Crystal record: PtReSe4 (P2/m)

This crystal was derived from PtMoSe4 (P2/m; itself made from PtSe2 by substitution) by replacing Mo by Re.

Method
We optimised the atoms and lattice with plane-wave rev-vdW-DF2 in VASP, keeping the symmetry.

Computing times, on virtual CPUs of a shared server
Method | k-points | One run
rev-vdW-DF2 (VASP) | 7×11×6 | 4.4 min on 1 CPU
r2SCAN+rVV10 (VASP) | 7×11×6 | 7.3 min on 2 CPUs
One run is the wall time to compute the 6-atom cell from scratch, at fixed geometry with those k-points, plus any analysis of its bands, orbitals and charges, which differs between methods.

A machine-learned potential finds that this structure, once disturbed, distorts and gains at least 80 meV per atom. The density of states is a broadened average over interpolated bands, and can be 20% or more from the value at the Fermi level itself.

Structure
The crystal is monoclinic (P2/m). Its primitive cell in extended XYZ format, in Å:
6
Lattice="5.3684 0 -0.1357 0 3.4724 0 -0.1469 0 6.6641" pbc="T T T"
Se 1.295 1.736 5.518
Se 3.9 0 4.396
Se 1.321 0 2.132
Se 3.927 1.736 1.011
Re 0 0 0
Pt -0.073 1.736 3.332

Properties
Property | rev-vdW-DF2
Formation energy (eV/atom) | −0.140
Volume per atom (Å³) | 20.69
Density of states at E_F (states/eV per atom) | 0.59

It has no band gap in rev-vdW-DF2, and the states at the Fermi level are mainly Re d and Se p. Local-orbital vdW-DF2 in the program SIESTA disagrees on the volume per atom, giving 24.61 Å³.